Relaxed structures: TiHfNbC3

The amount of N in TiHfNbC3 was varied, by putting it in place of one C atom (next to 3 Hf and 3 Nb) in cells of 24 and 12 atoms. In each cell the atoms and the lattice relaxed.

N substituting for C (next to 3 Hf and 3 Nb) in TiHfNbC3 (P3m1), 8.33% N, relaxed in PBEsol (Quantum ESPRESSO):
{"group": "P3m1", "cell": {"a": 6.3, "c": 7.675}, "sites": [["C", "1b", "1/3", "2/3", 0.1762], ["C", "1c", "2/3", "1/3", 0.4958], ["C", "3d", 0.1665, 0.3331, 0.4949], ["C", "3d", 0.3324, 0.1662, 0.1773], ["C", "3d", 0.5003, 0.0006, 0.8259], ["Hf", "1c", "2/3", "1/3", 0.0052], ["Hf", "3d", 0.1667, 0.3334, 0.006], ["N", "1a", 0, 0, 0.83], ["Nb", "1b", "1/3", "2/3", 0.6589], ["Nb", "3d", 0.3359, 0.1679, 0.6573], ["Ti", "1a", 0, 0, 0.3372], ["Ti", "3d", 0.5, 0, 0.3375]]}

N substituting for C (next to 3 Hf and 3 Nb) in TiHfNbC3 (P3m1), 16.7% N, relaxed in PBEsol (Quantum ESPRESSO):
12
Lattice="1.5725 -2.7237 0 -3.145 0 0 0 0 -15.3373" pbc="T T T"
C 0 -1.816 -14
Nb -1.573 -0.908 -12.702
C 0 0 -11.448
Ti 0 -1.816 -10.243
C -1.573 -0.908 -8.994
Hf 0 0 -7.72
N 0 -1.816 -6.367
Nb -1.573 -0.908 -5.038
C 0 0 -3.814
Ti 0 -1.816 -2.608
C -1.573 -0.908 -1.371
Hf 0 0 -0.047
